Relaxed structures: SrAlB2O6

Hydrostatic pressure was applied to SrAlB2O6. The atoms and the lattice relaxed at each pressure.

SrAlB2O6 (R-3), relaxed in r2SCAN (VASP):
{"group": "R-3", "cell": {"a": 4.889, "c": 15.726}, "sites": [["Al", "3b", 0, 0, 0.5], ["B", "6c", 0, 0, 0.2354], ["O", "18f", 0.0171, 0.4576, 0.905], ["Sr", "3a", 0, 0, 0]]}

SrAlB2O6 (R-3), relaxed in LDA (SIESTA):
{"group": "R-3", "cell": {"a": 4.841, "c": 15.305}, "sites": [["Al", "3b", 0, 0, 0.5], ["B", "6c", 0, 0, 0.2364], ["O", "18f", 0.0173, 0.4419, 0.9056], ["Sr", "3a", 0, 0, 0]]}

SrAlB2O6 (R-3), at 2 GPa, relaxed in r2SCAN (VASP):
{"group": "R-3", "cell": {"a": 4.872, "c": 15.518}, "sites": [["Al", "3b", 0, 0, 0.5], ["B", "6c", 0, 0, 0.2361], ["O", "18f", 0.017, 0.5618, 0.9054], ["Sr", "3a", 0, 0, 0]]}

SrAlB2O6 (R-3), at 2 GPa, relaxed in PBEsol (VASP):
{"group": "R-3", "cell": {"a": 4.844, "c": 15.62}, "sites": [["Al", "3b", 0, 0, 0.5], ["B", "6c", 0, 0, 0.2354], ["O", "18f", 0.0185, 0.5826, 0.9048], ["Sr", "3a", 0, 0, 0]]}

SrAlB2O6 (R-3), at 2 GPa, relaxed in LDA (SIESTA):
{"group": "R-3", "cell": {"a": 4.838, "c": 15.009}, "sites": [["Al", "3b", 0, 0, 0.5], ["B", "6c", 0, 0, 0.2375], ["O", "18f", 0.0168, 0.5719, 0.9065], ["Sr", "3a", 0, 0, 0]]}

SrAlB2O6 (R-3), at 4 GPa, relaxed in r2SCAN (VASP):
{"group": "R-3", "cell": {"a": 4.858, "c": 15.328}, "sites": [["Al", "3b", 0, 0, 0.5], ["B", "6c", 0, 0, 0.2366], ["O", "18f", 0.0169, 0.5633, 0.9059], ["Sr", "3a", 0, 0, 0]]}

SrAlB2O6 (R-3), at 4 GPa, relaxed in PBEsol (VASP):
{"group": "R-3", "cell": {"a": 4.836, "c": 15.38}, "sites": [["Al", "3b", 0, 0, 0.5], ["B", "6c", 0, 0, 0.2362], ["O", "18f", 0.0181, 0.5811, 0.9055], ["Sr", "3a", 0, 0, 0]]}

SrAlB2O6 (R-3), at 4 GPa, relaxed in LDA (SIESTA):
{"group": "R-3", "cell": {"a": 4.833, "c": 14.771}, "sites": [["Al", "3b", 0, 0, 0.5], ["B", "6c", 0, 0, 0.2383], ["O", "18f", 0.0165, 0.4464, 0.9071], ["Sr", "3a", 0, 0, 0]]}

SrAlB2O6 (R-3), at 6 GPa, relaxed in r2SCAN (VASP):
{"group": "R-3", "cell": {"a": 4.847, "c": 15.142}, "sites": [["Al", "3b", 0, 0, 0.5], ["B", "6c", 0, 0, 0.2372], ["O", "18f", 0.0167, 0.5642, 0.9063], ["Sr", "3a", 0, 0, 0]]}

SrAlB2O6 (R-3), at 6 GPa, relaxed in PBEsol (VASP):
{"group": "R-3", "cell": {"a": 4.828, "c": 15.158}, "sites": [["Al", "3b", 0, 0, 0.5], ["B", "6c", 0, 0, 0.237], ["O", "18f", 0.0178, 0.438, 0.9061], ["Sr", "3a", 0, 0, 0]]}

SrAlB2O6 (R-3), at 6 GPa, relaxed in LDA (SIESTA):
{"group": "R-3", "cell": {"a": 4.827, "c": 14.557}, "sites": [["Al", "3b", 0, 0, 0.5], ["B", "6c", 0, 0, 0.239], ["O", "18f", 0.0164, 0.5693, 0.9077], ["Sr", "3a", 0, 0, 0]]}

SrAlB2O6 (R-3), at 8 GPa, relaxed in r2SCAN (VASP):
{"group": "R-3", "cell": {"a": 4.836, "c": 14.967}, "sites": [["Al", "3b", 0, 0, 0.5], ["B", "6c", 0, 0, 0.2377], ["O", "18f", 0.0166, 0.4517, 0.9067], ["Sr", "3a", 0, 0, 0]]}

SrAlB2O6 (R-3), at 8 GPa, relaxed in PBEsol (VASP):
{"group": "R-3", "cell": {"a": 4.822, "c": 14.952}, "sites": [["Al", "3b", 0, 0, 0.5], ["B", "6c", 0, 0, 0.2377], ["O", "18f", 0.0175, 0.439, 0.9066], ["Sr", "3a", 0, 0, 0]]}

SrAlB2O6 (R-3), at 8 GPa, relaxed in LDA (SIESTA):
{"group": "R-3", "cell": {"a": 4.821, "c": 14.371}, "sites": [["Al", "3b", 0, 0, 0.5], ["B", "6c", 0, 0, 0.2395], ["O", "18f", 0.0163, 0.5689, 0.9081], ["Sr", "3a", 0, 0, 0]]}
